Relaxed structures: WMoSi4

One point defect at a time was put into WMoSi4: W vacancy; O interstitial. The perfect cell has 24 atoms. Its lattice was held, and the atoms relaxed.

A neutral W vacancy in WMoSi4 (P21/m), 24-atom cell, relaxed in PBE (VASP):
23
Lattice="-4.5473 4.5611 -0.0115 -4.5473 -4.5611 -0.0115 4.5039 0 7.901" pbc="T T T"
Si -3.982 3.421 0.329
Si -3.955 -1.14 0.399
Mo -7.384 1.136 0.969
Mo -2.837 1.144 0.981
Si -6.278 -1.14 1.623
Si -1.761 -1.14 1.665
Si -5.085 1.072 2.31
Si -0.538 1.208 2.321
W -3.992 3.421 2.949
Si -2.905 -3.35 3.581
Si -2.905 1.07 3.581
Si -1.683 3.421 4.246
Si -1.713 -1.14 4.261
W -0.607 -3.42 4.927
W -0.607 1.14 4.927
Si -4.037 -1.14 5.501
Si 0.542 -1.14 5.584
Si -2.878 1.161 6.245
Si 1.669 1.119 6.256
Mo -1.744 -1.14 6.895
Mo 2.803 -1.14 6.917
Si -0.608 -3.44 7.563
Si -0.608 1.159 7.563

A neutral O interstitial in WMoSi4 (P21/m), 24-atom cell, relaxed in r2SCAN (VASP):
25
Lattice="-4.5172 4.5387 -0.0066 -4.5172 -4.5387 -0.0066 4.4657 0 7.8539" pbc="T T T"
Si -3.983 -1.145 0.335
Si -3.974 3.409 0.341
Mo -2.835 -3.414 0.993
Mo -2.84 1.139 0.998
Si -6.234 -1.114 1.559
Si -1.705 -1.144 1.652
Si -5.093 1.132 2.271
Si -0.565 1.125 2.267
W -3.952 -1.149 2.872
W -3.916 3.42 2.963
Si -2.821 -3.405 3.596
Si -2.876 1.085 3.599
Si -1.68 3.213 4.064
Si -1.693 -1.082 4.195
W -0.572 -3.164 4.857
W -0.604 1.073 4.894
Si -3.829 -1.362 5.422
O -5.365 -0.559 5.396
Si 0.552 -1.097 5.595
Si -2.893 1.148 6.215
Si 1.664 1.088 6.279
Mo -1.813 -1.102 6.853
Mo 2.672 -1.203 7.064
Si -0.633 -3.381 7.53
Si -0.625 1.137 7.516

A neutral O interstitial in WMoSi4 (P21/m), 24-atom cell, relaxed in PBE (VASP):
25
Lattice="-4.5473 4.5611 -0.0115 -4.5473 -4.5611 -0.0115 4.5039 0 7.901" pbc="T T T"
Si -4.013 -1.152 0.33
Si -4.001 3.424 0.333
Mo -2.853 -3.431 0.995
Mo -2.857 1.143 0.999
Si -6.275 -1.121 1.558
Si -1.712 -1.151 1.66
Si -5.128 1.135 2.274
Si -0.568 1.131 2.275
W -3.976 -1.154 2.884
W -3.939 3.439 2.976
Si -2.833 -3.424 3.613
Si -2.891 1.089 3.613
Si -1.69 3.232 4.085
Si -1.703 -1.086 4.216
W -0.569 -3.175 4.879
W -0.603 1.079 4.92
O -5.401 -0.549 5.433
Si -3.847 -1.367 5.453
Si 0.569 -1.102 5.626
Si -2.906 1.15 6.244
Si 1.685 1.091 6.312
Mo -1.818 -1.108 6.887
Mo 2.696 -1.212 7.109
Si -0.625 -3.401 7.57
Si -0.618 1.143 7.556
